Relaxed structures: K2Pb2Si2O7

In K2Pb2Si2O7, one O atom in 14 (2-fold site) was replaced by N or P. All runs used one cell of 26 atoms, in which the atoms and the lattice relaxed.

N substituting for O (2-fold site) in K2Pb2Si2O7 (P-3), 1 in 14, spin-polarized, relaxed in PBE (VASP):
{"group": "P-3", "cell": {"a": 5.733, "c": 15.81}, "sites": [["K", "2d", "1/3", "2/3", 0.2917], ["K", "2d", "1/3", "2/3", 0.788], ["N", "1a", 0, 0, 0], ["O", "1b", 0, 0, 0.5], ["O", "6g", 0.1173, 0.311, 0.639], ["O", "6g", 0.1201, 0.3115, 0.1436], ["Pb", "2d", "1/3", "2/3", 0.0572], ["Pb", "2d", "1/3", "2/3", 0.5545], ["Si", "2c", 0, 0, 0.1096], ["Si", "2c", 0, 0, 0.3938]]}

P substituting for O (2-fold site) in K2Pb2Si2O7 (P-3), 1 in 14, spin-polarized, relaxed in PBE (VASP):
26
Lattice="5.7459 -0.0351 0.1364 -2.9033 4.9529 -0.1218 0.4012 -0.1821 16.6949" pbc="T T T"
K -0.159 3.382 0.408
O 1.053 1.03 1.415
O 2.844 3.399 1.365
O 4.131 0.55 1.908
Si 5.646 -0.035 2.095
Pb 2.595 1.738 2.97
P -2.196 4.511 3.995
Pb 0.318 3.151 5.444
Si -2.56 4.778 6.302
O 0.011 1.376 6.812
O -1.093 4.271 6.84
O 1.98 3.742 6.893
K 3.184 1.502 8.047
K 0.284 3.158 9.181
O 4.58 0.425 10.432
O 1.503 0.867 10.356
O 3.375 3.271 10.375
Si 0.273 -0.102 10.857
Pb 3.129 1.524 11.724
O 5.973 -0.116 12.672
Pb 0.216 3.197 13.362
Si 5.962 -0.115 14.353
O -1.249 4.287 14.628
O -0.01 1.463 14.733
O 1.816 3.892 14.741
K 3.05 1.565 15.849
